Crystal record: Mg2ZnCdTeSe3 (Cm)

This crystal was built from Mg2Cd2SSe3 (Cm; itself made from CdSe by substitution) by making a 2 + 2 superlattice of Cd and Zn (001) planes (on the ordered crystal's own axes), then replacing S by Te.

The geometry is from r2SCAN (VASP, 450 eV cutoff) under symmetry constraints. Single-point runs followed with the hybrid HSE06 (VASP). Values from PBEsol (VASP) follow a separate relaxation.

Computing times, on virtual CPUs of a shared AMD EPYC server
Method | k-points | One run
r2SCAN (VASP) | 6×6×6 | 7.2 min on 16 CPUs
PBEsol (VASP) | 6×6×6 | 3.9 min on 12 CPUs
PBEsol0 (VASP) | 3×3×3 | 11 min on 16 CPUs
HSE06 (VASP) | 3×3×3 | 11 min on 16 CPUs
One run is the wall time to compute the 16-atom cell from scratch, at fixed geometry with those k-points, plus any analysis of its bands, orbitals and charges, which differs between methods.

Spin-orbit coupling is left out of the properties listed below, though the crystal holds Te.

Monoclinic, Cm (No. 8), with a = 15.801 Å, b = 4.267 Å, c = 14.823 Å, β = 117.9°
Mg 2a (0.2482, 0, 0.2813), 2a (0.2529, 0, 0.7869), 2a (0.7470, 0, 0.0504), 2a (0.7355, 0, 0.5408)
Te 2a (0.3070, 0, 0.4862), 2a (0.3194, 0, 0.9942)
Se 2a (0.0613, 0, 0.1971), 2a (0.0700, 0, 0.7031), 2a (0.8186, 0, 0.2438), 2a (0.8092, 0, 0.7356), 2a (0.5524, 0, 0.4285), 2a (0.5629, 0, 0.9619)
Zn 2a (0.5069, 0, 0.0936), 2a (0.9982, 0, 0.3250)
Cd 2a (0.5057, 0, 0.5817), 2a (0.0013, 0, 0.8380)

Property | r2SCAN | HSE06 | PBEsol
Band gap (eV) | 1.53 | 1.98 | 0.91
Formation energy (eV/atom) | −1.008 | n/a | −0.793
Volume per atom (Å³) | 27.60 | n/a | 27.24
Harmonic-mean electron mass (m_e) | 0.152 | n/a | 0.113

In r2SCAN the gap is direct in this ordered cell; the valence edge is mainly Te p and Se p; the conduction edge is mainly Se s, Cd s and Zn s. The hybrid PBEsol0 in the program VASP disagrees on the band gap, giving 2.49 eV.

At 0 K, the machine-learned potential PET-OMat-S finds no imaginary vibration in a supercell of 32 atoms.